Relaxed structures: CaPtAl

In CaPtAl, every Pt atom was replaced by Cu, Pd or Au. Each began in the structure of CaPtAl, and the atoms and the lattice relaxed within its symmetry.

CaPtAl (P4/nmm), relaxed in LDA (GPAW):
{"group": "P4/nmm", "origin": 2, "cell": {"a": 4.155, "c": 6.953}, "sites": [["Al", "2a", 0.25, 0.75, 0], ["Ca", "2c", 0.25, 0.25, 0.646], ["Pt", "2c", 0.25, 0.25, 0.2015]]}

CaPtAl (P4/nmm), relaxed in OFR2 (VASP):
{"group": "P4/nmm", "origin": 2, "cell": {"a": 4.197, "c": 7.02}, "sites": [["Al", "2a", 0.25, 0.75, 0], ["Ca", "2c", 0.25, 0.25, 0.6473], ["Pt", "2c", 0.25, 0.25, 0.1989]]}

CaPtAl (P4/nmm), relaxed in r2SCAN+SOC (our DFT code):
{"group": "P4/nmm", "origin": 2, "cell": {"a": 4.212, "c": 7.059}, "sites": [["Al", "2a", 0.25, 0.75, 0], ["Ca", "2c", 0.25, 0.25, 0.6483], ["Pt", "2c", 0.25, 0.25, 0.197]]}

CaPtAl (P4/nmm), relaxed in HSE06 (our DFT code):
{"group": "P4/nmm", "origin": 2, "cell": {"a": 4.27, "c": 6.996}, "sites": [["Al", "2a", 0.25, 0.75, 0], ["Ca", "2c", 0.25, 0.25, 0.6484], ["Pt", "2c", 0.25, 0.25, 0.1926]]}

CaPtAl (P4/nmm), relaxed in AM05 (SIESTA):
{"group": "P4/nmm", "origin": 2, "cell": {"a": 4.187, "c": 7.024}, "sites": [["Al", "2a", 0.25, 0.75, 0], ["Ca", "2c", 0.25, 0.25, 0.6475], ["Pt", "2c", 0.25, 0.25, 0.2017]]}

CaCuAl (P4/nmm), relaxed in PBEsol (our DFT code) (doubtful: two programs disagree under PBEsol):
{"group": "P4/nmm", "origin": 2, "cell": {"a": 4.132, "c": 7.099}, "sites": [["Al", "2a", 0.25, 0.75, 0], ["Ca", "2c", 0.25, 0.25, 0.6571], ["Cu", "2c", 0.25, 0.25, 0.1987]]}

CaCuAl (P4/nmm), relaxed in LDA (GPAW):
{"group": "P4/nmm", "origin": 2, "cell": {"a": 4.092, "c": 6.972}, "sites": [["Al", "2a", 0.25, 0.75, 0], ["Ca", "2c", 0.25, 0.25, 0.6551], ["Cu", "2c", 0.25, 0.25, 0.1999]]}

CaCuAl (P4/nmm), relaxed in r2SCAN+SOC (our DFT code):
{"group": "P4/nmm", "origin": 2, "cell": {"a": 4.179, "c": 7.099}, "sites": [["Al", "2a", 0.25, 0.75, 0], ["Ca", "2c", 0.25, 0.25, 0.6589], ["Cu", "2c", 0.25, 0.25, 0.1944]]}

CaCuAl (P4/nmm), relaxed in HSE06 (our DFT code):
{"group": "P4/nmm", "origin": 2, "cell": {"a": 4.217, "c": 7.18}, "sites": [["Al", "2a", 0.25, 0.75, 0], ["Ca", "2c", 0.25, 0.25, 0.66], ["Cu", "2c", 0.25, 0.25, 0.1933]]}

CaCuAl (P4/nmm), relaxed in AM05 (SIESTA):
{"group": "P4/nmm", "origin": 2, "cell": {"a": 4.142, "c": 7.016}, "sites": [["Al", "2a", 0.25, 0.75, 0], ["Ca", "2c", 0.25, 0.25, 0.6563], ["Cu", "2c", 0.25, 0.25, 0.1999]]}

CaPdAl (P4/nmm), relaxed in r2SCAN (our DFT code):
{"group": "P4/nmm", "origin": 2, "cell": {"a": 4.254, "c": 7.107}, "sites": [["Al", "2a", 0.25, 0.75, 0], ["Ca", "2c", 0.25, 0.25, 0.6531], ["Pd", "2c", 0.25, 0.25, 0.1952]]}

CaPdAl (P4/nmm), relaxed in PBEsol (our DFT code):
{"group": "P4/nmm", "origin": 2, "cell": {"a": 4.217, "c": 7.067}, "sites": [["Al", "2a", 0.25, 0.75, 0], ["Ca", "2c", 0.25, 0.25, 0.6518], ["Pd", "2c", 0.25, 0.25, 0.1987]]}

CaPdAl (P4/nmm), relaxed in LDA (GPAW):
{"group": "P4/nmm", "origin": 2, "cell": {"a": 4.178, "c": 6.952}, "sites": [["Al", "2a", 0.25, 0.75, 0], ["Ca", "2c", 0.25, 0.25, 0.6497], ["Pd", "2c", 0.25, 0.25, 0.2004]]}

CaPdAl (P4/nmm), relaxed in r2SCAN+SOC (our DFT code):
{"group": "P4/nmm", "origin": 2, "cell": {"a": 4.255, "c": 7.102}, "sites": [["Al", "2a", 0.25, 0.75, 0], ["Ca", "2c", 0.25, 0.25, 0.6531], ["Pd", "2c", 0.25, 0.25, 0.1951]]}

CaPdAl (P4/nmm), relaxed in HSE06 (our DFT code):
{"group": "P4/nmm", "origin": 2, "cell": {"a": 4.231, "c": 7.291}, "sites": [["Al", "2a", 0.25, 0.75, 0], ["Ca", "2c", 0.25, 0.25, 0.655], ["Pd", "2c", 0.25, 0.25, 0.1937]]}

CaPdAl (P4/nmm), relaxed in AM05 (SIESTA):
{"group": "P4/nmm", "origin": 2, "cell": {"a": 4.213, "c": 7.075}, "sites": [["Al", "2a", 0.25, 0.75, 0], ["Ca", "2c", 0.25, 0.25, 0.6529], ["Pd", "2c", 0.25, 0.25, 0.2024]]}

CaAuAl (P4/nmm), relaxed in LDA (GPAW):
{"group": "P4/nmm", "origin": 2, "cell": {"a": 4.239, "c": 7.025}, "sites": [["Al", "2a", 0.25, 0.75, 0], ["Au", "2c", 0.25, 0.25, 0.2113], ["Ca", "2c", 0.25, 0.25, 0.6505]]}

CaAuAl (P4/nmm), relaxed in OFR2 (VASP):
{"group": "P4/nmm", "origin": 2, "cell": {"a": 4.272, "c": 7.111}, "sites": [["Al", "2a", 0.25, 0.75, 0], ["Au", "2c", 0.25, 0.25, 0.2098], ["Ca", "2c", 0.25, 0.25, 0.6516]]}

CaAuAl (P4/nmm), relaxed in HSE06 (our DFT code):
{"group": "P4/nmm", "origin": 2, "cell": {"a": 4.358, "c": 7.093}, "sites": [["Al", "2a", 0.25, 0.75, 0], ["Au", "2c", 0.25, 0.25, 0.2025], ["Ca", "2c", 0.25, 0.25, 0.6522]]}

CaAuAl (P4/nmm), relaxed in AM05 (SIESTA):
{"group": "P4/nmm", "origin": 2, "cell": {"a": 4.27, "c": 7.117}, "sites": [["Al", "2a", 0.25, 0.75, 0], ["Au", "2c", 0.25, 0.25, 0.2135], ["Ca", "2c", 0.25, 0.25, 0.6524]]}

CaCuAl (P4/nmm), held on the lattice of CaPtAl, relaxed in r2SCAN (our DFT code):
{"group": "P4/nmm", "origin": 2, "cell": {"a": 4.227, "c": 7.043}, "sites": [["Al", "2a", 0.25, 0.75, 0], ["Ca", "2c", 0.25, 0.25, 0.6591], ["Cu", "2c", 0.25, 0.25, 0.1917]]}

CaCuAl (P4/nmm), held on the lattice of CaPtAl, relaxed in PBEsol (our DFT code):
{"group": "P4/nmm", "origin": 2, "cell": {"a": 4.19, "c": 7.039}, "sites": [["Al", "2a", 0.25, 0.75, 0], ["Ca", "2c", 0.25, 0.25, 0.6576], ["Cu", "2c", 0.25, 0.25, 0.1956]]}

CaCuAl (P4/nmm), held on the lattice of CaPtAl, relaxed in LDA (GPAW):
{"group": "P4/nmm", "origin": 2, "cell": {"a": 4.155, "c": 6.954}, "sites": [["Al", "2a", 0.25, 0.75, 0], ["Ca", "2c", 0.25, 0.25, 0.6563], ["Cu", "2c", 0.25, 0.25, 0.1959]]}

CaCuAl (P4/nmm), held on the lattice of CaPtAl, relaxed in r2SCAN+SOC (our DFT code):
{"group": "P4/nmm", "origin": 2, "cell": {"a": 4.212, "c": 7.059}, "sites": [["Al", "2a", 0.25, 0.75, 0], ["Ca", "2c", 0.25, 0.25, 0.659], ["Cu", "2c", 0.25, 0.25, 0.1925]]}

CaCuAl (P4/nmm), held on the lattice of CaPtAl, relaxed in HSE06 (our DFT code):
{"group": "P4/nmm", "origin": 2, "cell": {"a": 4.27, "c": 6.996}, "sites": [["Al", "2a", 0.25, 0.75, 0], ["Ca", "2c", 0.25, 0.25, 0.6568], ["Cu", "2c", 0.25, 0.25, 0.1928]]}

CaCuAl (P4/nmm), held on the lattice of CaPtAl, relaxed in AM05 (SIESTA):
{"group": "P4/nmm", "origin": 2, "cell": {"a": 4.188, "c": 7.022}, "sites": [["Al", "2a", 0.25, 0.75, 0], ["Ca", "2c", 0.25, 0.25, 0.6575], ["Cu", "2c", 0.25, 0.25, 0.1969]]}
